Relaxed structures: RhCo7

In RhCo7, every Rh atom was replaced by Cu, Ru or Ag. Each began in the structure of RhCo7, and the atoms and the lattice relaxed within its symmetry.

RhCo7 (P-6m2), spin-polarized, relaxed in HSE06:
{"group": "P-6m2", "cell": {"a": 5.103, "c": 4.23}, "sites": [["Co", "1e", "2/3", "1/3", 0], ["Co", "3j", 0.1719, 0.3437, 0], ["Co", "3k", 0.5021, 0.0041, 0.5], ["Rh", "1b", 0, 0, 0.5]]}

CuCo7 (P-6m2), spin-polarized, relaxed in PBEsol:
{"group": "P-6m2", "cell": {"a": 4.926, "c": 3.986}, "sites": [["Co", "1e", "2/3", "1/3", 0], ["Co", "3j", 0.1677, 0.3355, 0], ["Co", "3k", 0.0023, 0.5011, 0.5], ["Cu", "1b", 0, 0, 0.5]]}

RuCo7 (P-6m2), spin-polarized, relaxed in PBEsol:
{"group": "P-6m2", "cell": {"a": 4.973, "c": 3.993}, "sites": [["Co", "1e", "2/3", "1/3", 0], ["Co", "3j", 0.17, 0.3401, 0], ["Co", "3k", 0.0006, 0.5003, 0.5], ["Ru", "1b", 0, 0, 0.5]]}

RuCo7 (P-6m2), spin-polarized, relaxed in HSE06 (doubtful: the run may have ended in a false, metastable or unconverged electronic or spin state):
{"group": "P-6m2", "cell": {"a": 5.086, "c": 4.361}, "sites": [["Co", "1e", "2/3", "1/3", 0], ["Co", "3j", 0.1606, 0.3212, 0], ["Co", "3k", 0.0018, 0.5009, 0.5], ["Ru", "1b", 0, 0, 0.5]]}
